Relaxed structures: HfZrO4

One point defect at a time was put into HfZrO4: O vacancy (site 4 of 4); Zr vacancy. The perfect cell has 24 atoms. Its lattice was held, and the atoms relaxed.

A neutral O vacancy (site 4 of 4) in HfZrO4 (Pc), 24-atom cell, relaxed in PBEsol (VASP):
23
Lattice="-5.0473 5.0265 0.0085 5.0473 5.0265 -0.0085 0.0088 5.0265 -5.2306" pbc="T T T"
Hf -1.264 11.407 -5.06
Hf -1.284 6.381 -5.037
O 0.539 5.413 -4.576
O 0.581 10.455 -4.591
O -2.515 7.738 -3.976
O 2.532 7.741 -4.01
O -0.014 7.728 -3.793
O -0.013 12.766 -3.841
O -1.973 5.354 -3.335
O -1.905 10.429 -3.314
Zr 1.262 6.348 -2.801
Zr 1.255 11.389 -2.777
Hf -1.298 3.672 -2.419
Hf -1.263 8.712 -2.427
O 0.567 9.643 -1.955
O 0.53 4.665 -1.942
O -2.445 7.32 -1.377
O 2.468 7.342 -1.373
O -0.013 2.311 -1.214
O -1.938 4.676 -0.707
O 3.069 4.697 -0.726
Zr 1.257 3.696 -0.157
Zr 1.214 8.701 -0.148

A neutral Zr vacancy in HfZrO4 (Pc), 24-atom cell, spin-polarized, relaxed in PBEsol (VASP):
23
Lattice="-5.0473 5.0265 0.0085 5.0473 5.0265 -0.0085 0.0088 5.0265 -5.2306" pbc="T T T"
Hf -1.492 6.452 -5.045
Hf -1.166 11.499 -5.002
O 0.424 5.573 -4.699
O 0.803 10.581 -4.561
O 2.449 7.79 -3.997
O -0.054 7.796 -3.87
O -2.529 7.744 -3.794
O -0.14 12.656 -3.682
O -2.002 10.35 -3.431
O -1.925 5.384 -3.254
Zr 1.221 6.451 -2.812
Zr -3.8 6.443 -2.7
Hf 3.709 8.667 -2.465
Hf -1.322 8.671 -2.36
O 0.61 4.552 -2.089
O 0.504 9.656 -2.139
O -0.125 7.16 -1.393
O 2.515 7.325 -1.44
O -2.555 7.297 -1.226
O -0.044 2.182 -1.147
O 3.004 4.71 -0.741
O -1.121 4.553 -0.601
Zr 1.124 3.722 -0.159
